Relaxed structures: Al2NP

In Al2NP, one P atom in 8 (site 1 of 2) was replaced by Si or Ge. All runs used one cell of 32 atoms, in which the atoms and the lattice relaxed.

Al2NP (Cm), relaxed in r2SCAN:
{"group": "Cm", "cell": {"a": 11.429, "b": 3.462, "c": 6.058, "beta": 100.94}, "sites": [["Al", "2a", 0.0242, 0.5, 0.5487], ["Al", "2a", 0.2381, 0, 0.7843], ["Al", "2a", 0.263, 0.5, 0.2105], ["Al", "2a", 0.477, 0.5, 0.9474], ["N", "2a", 0.0679, 0, 0.7048], ["N", "2a", 0.3036, 0.5, 0.9207], ["P", "2a", 0.0574, 0.5, 0.1769], ["P", "2a", 0.3186, 0, 0.4567]]}

Al2NP (Cm), relaxed in r2SCAN+rVV10:
{"group": "Cm", "cell": {"a": 11.414, "b": 3.457, "c": 6.049, "beta": 100.98}, "sites": [["Al", "2a", 0.0244, 0.5, 0.5488], ["Al", "2a", 0.2381, 0, 0.7846], ["Al", "2a", 0.2631, 0.5, 0.2106], ["Al", "2a", 0.4769, 0.5, 0.9469], ["N", "2a", 0.068, 0, 0.7048], ["N", "2a", 0.3035, 0.5, 0.9204], ["P", "2a", 0.0573, 0.5, 0.1768], ["P", "2a", 0.3187, 0, 0.4571]]}

Si substituting for P (site 1 of 2) in Al2NP (Cm), 1 in 8, relaxed in r2SCAN:
32
Lattice="-4.6691 -1.6986 -6.019 -5.7424 5.0982 0.0286 1.0725 6.7976 -6.0483" pbc="T T T"
P -8.854 8.499 -10.953
Al -6.528 8.503 -10.79
P -6.175 6.793 -9.303
Al -3.904 3.409 -8.765
Al -3.919 6.809 -8.763
N -3.566 1.701 -7.846
N -3.562 5.113 -7.837
N -3.583 8.467 -7.765
Al -7.472 3.4 -7.312
Al -1.703 5.097 -7.342
Al -7.457 6.81 -7.323
N -6.873 1.692 -6.501
N -6.873 5.114 -6.503
N -1.093 6.796 -6.497
N -6.781 8.492 -6.507
Al -4.92 1.762 -6.435
Al -4.921 5.039 -6.432
Al -4.855 8.458 -6.319
P -4.191 0.095 -4.941
Si -4.147 3.399 -4.869
P -4.199 6.701 -4.93
Al -1.798 3.397 -4.788
Al -1.879 6.777 -4.762
Al -7.606 5.116 -4.745
P -1.487 1.701 -3.256
P -7.257 3.409 -3.243
P -1.489 5.093 -3.248
Al -4.988 6.779 -2.695
Al -5.007 3.398 -2.643
N -4.666 5.114 -1.703
Al -2.789 1.689 -1.295
Al -0.215 0.035 -0.288

Si substituting for P (site 1 of 2) in Al2NP (Cm), 1 in 8, relaxed in PBEsol:
32
Lattice="-4.659 -1.6933 -6.0178 -5.7363 5.0839 0.0331 1.0749 6.7772 -6.0511" pbc="T T T"
P -8.833 8.474 -10.954
Al -6.502 8.478 -10.786
P -6.165 6.769 -9.29
Al -3.881 3.4 -8.772
Al -3.9 6.79 -8.766
N -3.554 1.698 -7.855
N -3.547 5.098 -7.845
N -3.575 8.441 -7.765
Al -7.467 3.39 -7.297
Al -1.698 5.081 -7.332
Al -7.449 6.793 -7.31
N -6.865 1.689 -6.501
Al -4.917 1.769 -6.461
Al -4.921 5.013 -6.46
N -6.867 5.099 -6.505
N -1.091 6.776 -6.497
N -6.767 8.468 -6.509
Al -4.845 8.425 -6.323
P -4.181 0.117 -4.943
Si -4.133 3.393 -4.864
P -4.199 6.658 -4.93
Al -1.776 3.389 -4.789
Al -1.874 6.753 -4.76
Al -7.587 5.104 -4.741
P -1.488 1.698 -3.243
P -7.249 3.402 -3.229
P -1.489 5.077 -3.232
Al -4.975 6.758 -2.691
Al -4.996 3.388 -2.63
N -4.664 5.099 -1.699
Al -2.79 1.683 -1.282
Al -0.22 0.044 -0.292

Si substituting for P (site 1 of 2) in Al2NP (Cm), 1 in 8, relaxed in r2SCAN+rVV10:
32
Lattice="-4.6617 -1.6957 -6.0108 -5.7344 5.0896 0.0295 1.0719 6.7861 -6.0409" pbc="T T T"
P -8.841 8.484 -10.938
Al -6.516 8.489 -10.776
P -6.165 6.781 -9.289
Al -3.894 3.404 -8.754
Al -3.91 6.797 -8.752
N -3.56 1.699 -7.837
N -3.555 5.104 -7.827
N -3.577 8.453 -7.754
Al -7.461 3.394 -7.301
Al -1.7 5.088 -7.332
Al -7.446 6.799 -7.312
N -6.864 1.689 -6.493
N -6.863 5.105 -6.495
N -1.091 6.784 -6.489
N -6.771 8.478 -6.499
Al -4.913 1.76 -6.43
Al -4.915 5.03 -6.426
Al -4.848 8.443 -6.312
P -4.184 0.098 -4.934
Si -4.14 3.395 -4.861
P -4.193 6.687 -4.923
Al -1.792 3.391 -4.782
Al -1.875 6.765 -4.756
Al -7.594 5.107 -4.738
P -1.485 1.697 -3.249
P -7.247 3.403 -3.236
P -1.486 5.085 -3.242
Al -4.979 6.768 -2.69
Al -4.999 3.392 -2.637
N -4.66 5.105 -1.7
Al -2.786 1.686 -1.292
Al -0.216 0.036 -0.289

Ge substituting for P (site 1 of 2) in Al2NP (Cm), 1 in 8, spin-polarized, relaxed in r2SCAN:
32
Lattice="-4.6704 -1.7002 -6.0138 -5.7487 5.1069 0.0313 1.0741 6.8064 -6.0446" pbc="T T T"
P -8.86 8.512 -10.946
Al -6.533 8.516 -10.779
P -6.179 6.804 -9.294
Al -3.902 3.416 -8.759
Al -3.921 6.82 -8.76
N -3.566 1.703 -7.844
N -3.563 5.123 -7.833
N -3.586 8.48 -7.76
Al -7.476 3.405 -7.305
Al -1.705 5.105 -7.334
Al -7.463 6.822 -7.315
N -6.879 1.694 -6.494
N -6.88 5.122 -6.496
N -1.094 6.806 -6.49
N -6.786 8.505 -6.496
Al -4.926 1.756 -6.44
Al -4.929 5.058 -6.436
Al -4.858 8.471 -6.313
P -4.193 0.098 -4.94
Ge -4.145 3.406 -4.861
P -4.202 6.71 -4.929
Al -1.78 3.402 -4.774
Al -1.881 6.787 -4.756
Al -7.614 5.124 -4.737
P -1.483 1.699 -3.25
P -7.27 3.415 -3.235
P -1.486 5.104 -3.242
Al -4.989 6.787 -2.693
Al -5.022 3.403 -2.63
N -4.67 5.12 -1.7
Al -2.793 1.691 -1.293
Al -0.216 0.035 -0.287

Ge substituting for P (site 1 of 2) in Al2NP (Cm), 1 in 8, spin-polarized, relaxed in PBEsol:
32
Lattice="-4.6717 -1.6757 -6.0267 -5.758 5.0346 0.037 1.0875 6.7166 -6.0702" pbc="T T T"
P -8.856 8.398 -10.986
Al -6.522 8.395 -10.809
P -6.177 6.698 -9.307
Al -3.859 3.371 -8.815
Al -3.905 6.73 -8.794
N -3.549 1.687 -7.882
N -3.533 5.048 -7.875
N -3.584 8.357 -7.773
Al -7.513 3.355 -7.31
Al -1.681 5.036 -7.349
Al -7.466 6.727 -7.33
Al -4.965 1.804 -6.55
Al -4.971 4.926 -6.567
N -6.897 1.681 -6.504
N -6.901 5.041 -6.513
N -1.083 6.723 -6.503
N -6.768 8.378 -6.514
Al -4.848 8.303 -6.326
P -4.197 0.234 -4.945
P -4.21 6.483 -4.933
Ge -4.095 3.39 -4.821
Al -1.708 3.366 -4.788
Al -7.62 5.066 -4.751
Al -1.879 6.676 -4.774
P -1.486 1.683 -3.237
P -7.286 3.372 -3.234
P -1.472 5.035 -3.21
Al -4.992 6.688 -2.698
Al -5.052 3.355 -2.589
N -4.697 5.055 -1.684
Al -2.806 1.667 -1.282
Al -0.227 0.086 -0.275

Ge substituting for P (site 1 of 2) in Al2NP (Cm), 1 in 8, spin-polarized, relaxed in r2SCAN+rVV10:
32
Lattice="-4.6624 -1.6972 -6.0051 -5.7404 5.0977 0.0324 1.0737 6.7942 -6.0371" pbc="T T T"
P -8.845 8.497 -10.93
Al -6.52 8.501 -10.763
P -6.168 6.791 -9.278
Al -3.892 3.41 -8.748
Al -3.911 6.808 -8.748
N -3.559 1.7 -7.834
N -3.556 5.114 -7.823
N -3.579 8.465 -7.749
Al -7.465 3.398 -7.292
Al -1.701 5.095 -7.322
Al -7.452 6.81 -7.302
N -6.869 1.691 -6.485
N -6.87 5.113 -6.488
N -1.092 6.794 -6.482
N -6.775 8.49 -6.488
Al -4.919 1.754 -6.435
Al -4.922 5.047 -6.431
Al -4.85 8.455 -6.305
P -4.186 0.101 -4.934
Ge -4.138 3.401 -4.854
P -4.196 6.695 -4.922
Al -1.774 3.396 -4.768
Al -7.6 5.115 -4.73
Al -1.877 6.775 -4.75
P -1.481 1.696 -3.243
P -7.259 3.409 -3.227
P -1.484 5.095 -3.235
Al -4.98 6.775 -2.688
Al -5.013 3.397 -2.625
N -4.663 5.11 -1.697
Al -2.789 1.688 -1.289
Al -0.217 0.036 -0.288
